Relaxed structures: LaPtGe2Si

In LaPtGe2Si, every Ge atom was replaced by Sn or Pb. Each began in the structure of LaPtGe2Si, and the atoms and the lattice relaxed within its symmetry.

LaPtGe2Si (I4mm), relaxed in PBEsol (our DFT code):
{"group": "I4mm", "cell": {"a": 4.448, "c": 9.684}, "sites": [["Ge", "4b", 0, 0.5, 0.2632], ["La", "2a", 0, 0, 0.0012], ["Pt", "2a", 0, 0, 0.645], ["Si", "2a", 0, 0, 0.4024]]}

LaPtGe2Si (I4mm), relaxed in AM05 (VASP):
{"group": "I4mm", "cell": {"a": 4.442, "c": 9.7}, "sites": [["Ge", "4b", 0, 0.5, 0.2631], ["La", "2a", 0, 0, 0.0006], ["Pt", "2a", 0, 0, 0.6449], ["Si", "2a", 0, 0, 0.4032]]}

LaPtGe2Si (I4mm), relaxed in OFR2 (VASP):
{"group": "I4mm", "cell": {"a": 4.466, "c": 9.667}, "sites": [["Ge", "4b", 0, 0.5, 0.263], ["La", "2a", 0, 0, 0.0021], ["Pt", "2a", 0, 0, 0.6454], ["Si", "2a", 0, 0, 0.4015]]}

LaPtGe2Si (I4mm), relaxed in r2SCAN+SOC (our DFT code):
{"group": "I4mm", "cell": {"a": 4.485, "c": 9.722}, "sites": [["Ge", "4b", 0, 0.5, 0.2629], ["La", "2a", 0, 0, 0.0015], ["Pt", "2a", 0, 0, 0.6456], ["Si", "2a", 0, 0, 0.4022]]}

LaPtGe2Si (I4mm), relaxed in HISS (our DFT code):
{"group": "I4mm", "cell": {"a": 4.448, "c": 9.72}, "sites": [["Ge", "4b", 0, 0.5, 0.2631], ["La", "2a", 0, 0, 0.0013], ["Pt", "2a", 0, 0, 0.6454], ["Si", "2a", 0, 0, 0.4021]]}

LaPtGe2Si (I4mm), relaxed in HSE06 (our DFT code):
{"group": "I4mm", "cell": {"a": 4.462, "c": 9.755}, "sites": [["Ge", "4b", 0, 0.5, 0.263], ["La", "2a", 0, 0, 0.0016], ["Pt", "2a", 0, 0, 0.6451], ["Si", "2a", 0, 0, 0.4023]]}

LaPtGe2Si (I4mm), relaxed in rev-vdW-DF2 (CP2K):
{"group": "I4mm", "cell": {"a": 4.527, "c": 9.835}, "sites": [["Ge", "4b", 0, 0.5, 0.2626], ["La", "2a", 0, 0, 0.0022], ["Pt", "2a", 0, 0, 0.6442], ["Si", "2a", 0, 0, 0.4034]]}

LaPtSn2Si (I4mm), relaxed in r2SCAN (our DFT code):
{"group": "I4mm", "cell": {"a": 4.693, "c": 10.428}, "sites": [["La", "2a", 0, 0, 0.9985], ["Pt", "2a", 0, 0, 0.6373], ["Si", "2a", 0, 0, 0.4148], ["Sn", "4b", 0, 0.5, 0.2622]]}

LaPtSn2Si (I4mm), relaxed in AM05 (VASP):
{"group": "I4mm", "cell": {"a": 4.646, "c": 10.363}, "sites": [["La", "2a", 0, 0, 0.9984], ["Pt", "2a", 0, 0, 0.6373], ["Si", "2a", 0, 0, 0.4148], ["Sn", "4b", 0, 0.5, 0.2622]]}

LaPtSn2Si (I4mm), relaxed in OFR2 (VASP):
{"group": "I4mm", "cell": {"a": 4.665, "c": 10.363}, "sites": [["La", "2a", 0, 0, 0.9988], ["Pt", "2a", 0, 0, 0.6374], ["Si", "2a", 0, 0, 0.4141], ["Sn", "4b", 0, 0.5, 0.2624]]}

LaPtSn2Si (I4mm), relaxed in r2SCAN+SOC (our DFT code):
{"group": "I4mm", "cell": {"a": 4.693, "c": 10.413}, "sites": [["La", "2a", 0, 0, 0.9984], ["Pt", "2a", 0, 0, 0.6376], ["Si", "2a", 0, 0, 0.4148], ["Sn", "4b", 0, 0.5, 0.2621]]}

LaPtSn2Si (I4mm), relaxed in HSE06 (our DFT code):
{"group": "I4mm", "cell": {"a": 4.678, "c": 10.405}, "sites": [["La", "2a", 0, 0, 0.9976], ["Pt", "2a", 0, 0, 0.6377], ["Si", "2a", 0, 0, 0.4148], ["Sn", "4b", 0, 0.5, 0.2625]]}

LaPtPb2Si (I4mm), relaxed in PBEsol (our DFT code):
{"group": "I4mm", "cell": {"a": 4.74, "c": 10.732}, "sites": [["La", "2a", 0, 0, 0.0004], ["Pb", "4b", 0, 0.5, 0.2633], ["Pt", "2a", 0, 0, 0.6295], ["Si", "2a", 0, 0, 0.4185]]}

LaPtPb2Si (I4mm), relaxed in AM05 (VASP):
{"group": "I4mm", "cell": {"a": 4.737, "c": 10.747}, "sites": [["La", "2a", 0, 0, 0.9983], ["Pb", "4b", 0, 0.5, 0.2626], ["Pt", "2a", 0, 0, 0.6313], ["Si", "2a", 0, 0, 0.4203]]}

LaPtPb2Si (I4mm), relaxed in OFR2 (VASP):
{"group": "I4mm", "cell": {"a": 4.747, "c": 10.739}, "sites": [["La", "2a", 0, 0, 0.9998], ["Pb", "4b", 0, 0.5, 0.2631], ["Pt", "2a", 0, 0, 0.6301], ["Si", "2a", 0, 0, 0.4188]]}

LaPtPb2Si (I4mm), relaxed in r2SCAN+SOC (our DFT code):
{"group": "I4mm", "cell": {"a": 4.79, "c": 10.728}, "sites": [["La", "2a", 0, 0, 0.0005], ["Pb", "4b", 0, 0.5, 0.263], ["Pt", "2a", 0, 0, 0.6299], ["Si", "2a", 0, 0, 0.4186]]}

LaPtPb2Si (I4mm), relaxed in HISS (our DFT code):
{"group": "I4mm", "cell": {"a": 4.761, "c": 10.702}, "sites": [["La", "2a", 0, 0, 0.0001], ["Pb", "4b", 0, 0.5, 0.2636], ["Pt", "2a", 0, 0, 0.6298], ["Si", "2a", 0, 0, 0.4179]]}

LaPtPb2Si (I4mm), relaxed in HSE06 (our DFT code):
{"group": "I4mm", "cell": {"a": 4.773, "c": 10.756}, "sites": [["La", "2a", 0, 0, 0.9998], ["Pb", "4b", 0, 0.5, 0.2634], ["Pt", "2a", 0, 0, 0.6299], ["Si", "2a", 0, 0, 0.4185]]}

LaPtPb2Si (I4mm), relaxed in rev-vdW-DF2 (CP2K):
{"group": "I4mm", "cell": {"a": 4.8, "c": 11.064}, "sites": [["La", "2a", 0, 0, 0.0033], ["Pb", "4b", 0, 0.5, 0.2631], ["Pt", "2a", 0, 0, 0.6257], ["Si", "2a", 0, 0, 0.4199]]}

LaPtSn2Si (I4mm), held on the lattice of LaPtGe2Si, relaxed in r2SCAN (our DFT code):
{"group": "I4mm", "cell": {"a": 4.486, "c": 9.732}, "sites": [["La", "2a", 0, 0, 0.0053], ["Pt", "2a", 0, 0, 0.6344], ["Si", "2a", 0, 0, 0.4062], ["Sn", "4b", 0, 0.5, 0.2646]]}

LaPtSn2Si (I4mm), held on the lattice of LaPtGe2Si, relaxed in PBEsol (our DFT code):
{"group": "I4mm", "cell": {"a": 4.448, "c": 9.684}, "sites": [["La", "2a", 0, 0, 0.0054], ["Pt", "2a", 0, 0, 0.6338], ["Si", "2a", 0, 0, 0.406], ["Sn", "4b", 0, 0.5, 0.2649]]}

LaPtSn2Si (I4mm), held on the lattice of LaPtGe2Si, relaxed in AM05 (VASP):
{"group": "I4mm", "cell": {"a": 4.442, "c": 9.7}, "sites": [["La", "2a", 0, 0, 0.0046], ["Pt", "2a", 0, 0, 0.6345], ["Si", "2a", 0, 0, 0.4071], ["Sn", "4b", 0, 0.5, 0.2644]]}

LaPtSn2Si (I4mm), held on the lattice of LaPtGe2Si, relaxed in OFR2 (VASP):
{"group": "I4mm", "cell": {"a": 4.466, "c": 9.668}, "sites": [["La", "2a", 0, 0, 0.0057], ["Pt", "2a", 0, 0, 0.6344], ["Si", "2a", 0, 0, 0.4054], ["Sn", "4b", 0, 0.5, 0.2648]]}

LaPtSn2Si (I4mm), held on the lattice of LaPtGe2Si, relaxed in r2SCAN+SOC (our DFT code):
{"group": "I4mm", "cell": {"a": 4.485, "c": 9.722}, "sites": [["La", "2a", 0, 0, 0.0053], ["Pt", "2a", 0, 0, 0.6345], ["Si", "2a", 0, 0, 0.4062], ["Sn", "4b", 0, 0.5, 0.2645]]}

LaPtSn2Si (I4mm), held on the lattice of LaPtGe2Si, relaxed in HSE06 (our DFT code):
{"group": "I4mm", "cell": {"a": 4.462, "c": 9.755}, "sites": [["La", "2a", 0, 0, 0.004], ["Pt", "2a", 0, 0, 0.6345], ["Si", "2a", 0, 0, 0.4071], ["Sn", "4b", 0, 0.5, 0.2647]]}
